Relaxed structures: NbWTi2O8

Biaxial strain was applied to NbWTi2O8 in the (001) plane. Positive strain is tensile. Indices refer to the conventional cell of the ordered crystal (Cm). The atoms and the rest of the lattice relaxed, so that the only stress is the imposed one.

NbWTi2O8 (Cm), relaxed in PBEsol:
{"group": "Cm", "cell": {"a": 12.444, "b": 3.849, "c": 6.551, "beta": 110.14}, "sites": [["Nb", "2a", 0.1988, 0, 0.2757], ["O", "2a", 0.0565, 0, 0.3221], ["O", "2a", 0.1277, 0.5, 0.6682], ["O", "2a", 0.1494, 0, 0.9862], ["O", "2a", 0.232, 0.5, 0.3536], ["O", "2a", 0.2673, 0, 0.6553], ["O", "2a", 0.3496, 0.5, 0.0163], ["O", "2a", 0.3905, 0, 0.3379], ["O", "2a", 0.4354, 0.5, 0.6561], ["Ti", "2a", 0.0947, 0, 0.6615], ["Ti", "2a", 0.2971, 0.5, 0.7331], ["W", "2a", 0.4012, 0.5, 0.3341]]}

NbWTi2O8 (Cm), -0.5% biaxial strain in the (001) plane, relaxed in r2SCAN:
{"group": "Cm", "cell": {"a": 12.454, "b": 3.829, "c": 6.612, "beta": 110.27}, "sites": [["Nb", "2a", 0.1973, 0, 0.271], ["O", "2a", 0.0578, 0, 0.3234], ["O", "2a", 0.1282, 0.5, 0.6691], ["O", "2a", 0.1475, 0, 0.9855], ["O", "2a", 0.2324, 0.5, 0.3514], ["O", "2a", 0.2669, 0, 0.6563], ["O", "2a", 0.352, 0.5, 0.0174], ["O", "2a", 0.3902, 0, 0.3405], ["O", "2a", 0.4341, 0.5, 0.6542], ["Ti", "2a", 0.0931, 0, 0.6596], ["Ti", "2a", 0.2983, 0.5, 0.7366], ["W", "2a", 0.4022, 0.5, 0.335]]}

NbWTi2O8 (Cm), -0.5% biaxial strain in the (001) plane, relaxed in PBEsol:
{"group": "Cm", "cell": {"a": 12.367, "b": 3.83, "c": 6.566, "beta": 109.94}, "sites": [["Nb", "2a", 0.1991, 0, 0.2734], ["O", "2a", 0.0567, 0, 0.3226], ["O", "2a", 0.1273, 0.5, 0.6686], ["O", "2a", 0.1491, 0, 0.9851], ["O", "2a", 0.2311, 0.5, 0.3545], ["O", "2a", 0.2677, 0, 0.6557], ["O", "2a", 0.3502, 0.5, 0.017], ["O", "2a", 0.391, 0, 0.3387], ["O", "2a", 0.4351, 0.5, 0.6553], ["Ti", "2a", 0.0946, 0, 0.6609], ["Ti", "2a", 0.2975, 0.5, 0.7346], ["W", "2a", 0.4007, 0.5, 0.3336]]}

NbWTi2O8 (Cm), +0.5% biaxial strain in the (001) plane, relaxed in r2SCAN:
{"group": "Cm", "cell": {"a": 12.581, "b": 3.868, "c": 6.585, "beta": 110.59}, "sites": [["Nb", "2a", 0.1971, 0, 0.2752], ["O", "2a", 0.0575, 0, 0.3229], ["O", "2a", 0.1289, 0.5, 0.6689], ["O", "2a", 0.1483, 0, 0.9877], ["O", "2a", 0.2336, 0.5, 0.3501], ["O", "2a", 0.2662, 0, 0.655], ["O", "2a", 0.3512, 0.5, 0.016], ["O", "2a", 0.3896, 0, 0.3386], ["O", "2a", 0.4344, 0.5, 0.6552], ["Ti", "2a", 0.0932, 0, 0.6606], ["Ti", "2a", 0.2972, 0.5, 0.734], ["W", "2a", 0.4028, 0.5, 0.3358]]}

NbWTi2O8 (Cm), +0.5% biaxial strain in the (001) plane, relaxed in PBEsol:
{"group": "Cm", "cell": {"a": 12.493, "b": 3.868, "c": 6.543, "beta": 110.31}, "sites": [["Nb", "2a", 0.1988, 0, 0.2774], ["O", "2a", 0.0564, 0, 0.3221], ["O", "2a", 0.1279, 0.5, 0.6682], ["O", "2a", 0.1496, 0, 0.9871], ["O", "2a", 0.2323, 0.5, 0.3528], ["O", "2a", 0.2671, 0, 0.6551], ["O", "2a", 0.3494, 0.5, 0.0157], ["O", "2a", 0.3902, 0, 0.3372], ["O", "2a", 0.4355, 0.5, 0.6563], ["Ti", "2a", 0.0948, 0, 0.6619], ["Ti", "2a", 0.2966, 0.5, 0.7319], ["W", "2a", 0.4014, 0.5, 0.3342]]}

NbWTi2O8 (Cm), +1% biaxial strain in the (001) plane, relaxed in r2SCAN:
{"group": "Cm", "cell": {"a": 12.645, "b": 3.887, "c": 6.573, "beta": 110.72}, "sites": [["Nb", "2a", 0.3029, 0.5, 0.723], ["O", "2a", 0.0656, 0, 0.3445], ["O", "2a", 0.1105, 0.5, 0.6619], ["O", "2a", 0.1492, 0, 0.9846], ["O", "2a", 0.2342, 0.5, 0.3453], ["O", "2a", 0.2657, 0, 0.6504], ["O", "2a", 0.3513, 0.5, 0.0114], ["O", "2a", 0.3708, 0, 0.3314], ["O", "2a", 0.4426, 0.5, 0.6773], ["Ti", "2a", 0.2034, 0, 0.2672], ["Ti", "2a", 0.4068, 0.5, 0.3391], ["W", "2a", 0.0969, 0, 0.6638]]}

NbWTi2O8 (Cm), +1% biaxial strain in the (001) plane, relaxed in PBEsol:
{"group": "Cm", "cell": {"a": 12.557, "b": 3.888, "c": 6.532, "beta": 110.43}, "sites": [["Nb", "2a", 0.3012, 0.5, 0.7207], ["O", "2a", 0.0645, 0, 0.3436], ["O", "2a", 0.1101, 0.5, 0.6632], ["O", "2a", 0.151, 0, 0.985], ["O", "2a", 0.2333, 0.5, 0.3452], ["O", "2a", 0.267, 0, 0.648], ["O", "2a", 0.35, 0.5, 0.0119], ["O", "2a", 0.3717, 0, 0.332], ["O", "2a", 0.4436, 0.5, 0.6778], ["Ti", "2a", 0.204, 0, 0.2694], ["Ti", "2a", 0.4053, 0.5, 0.3377], ["W", "2a", 0.0982, 0, 0.6657]]}

NbWTi2O8 (Cm), +1% biaxial strain in the (001) plane, other dimensions held, relaxed in r2SCAN:
{"group": "Cm", "cell": {"a": 12.655, "b": 3.887, "c": 6.605, "beta": 110.64}, "sites": [["Nb", "2a", 0.303, 0.5, 0.7239], ["O", "2a", 0.0661, 0, 0.3463], ["O", "2a", 0.1107, 0.5, 0.6627], ["O", "2a", 0.1486, 0, 0.9845], ["O", "2a", 0.2342, 0.5, 0.345], ["O", "2a", 0.2657, 0, 0.6512], ["O", "2a", 0.3521, 0.5, 0.0108], ["O", "2a", 0.3706, 0, 0.3303], ["O", "2a", 0.4421, 0.5, 0.6759], ["Ti", "2a", 0.2031, 0, 0.266], ["Ti", "2a", 0.407, 0.5, 0.3392], ["W", "2a", 0.0968, 0, 0.6642]]}

NbWTi2O8 (Cm), +1% biaxial strain in the (001) plane, other dimensions held, relaxed in PBEsol:
{"group": "Cm", "cell": {"a": 12.567, "b": 3.888, "c": 6.56, "beta": 110.33}, "sites": [["Nb", "2a", 0.3015, 0.5, 0.7217], ["O", "2a", 0.065, 0, 0.3453], ["O", "2a", 0.1103, 0.5, 0.664], ["O", "2a", 0.1503, 0, 0.9847], ["O", "2a", 0.2334, 0.5, 0.345], ["O", "2a", 0.2669, 0, 0.6485], ["O", "2a", 0.3506, 0.5, 0.0115], ["O", "2a", 0.3715, 0, 0.3311], ["O", "2a", 0.4432, 0.5, 0.6765], ["Ti", "2a", 0.2038, 0, 0.2681], ["Ti", "2a", 0.4054, 0.5, 0.3378], ["W", "2a", 0.0981, 0, 0.6658]]}
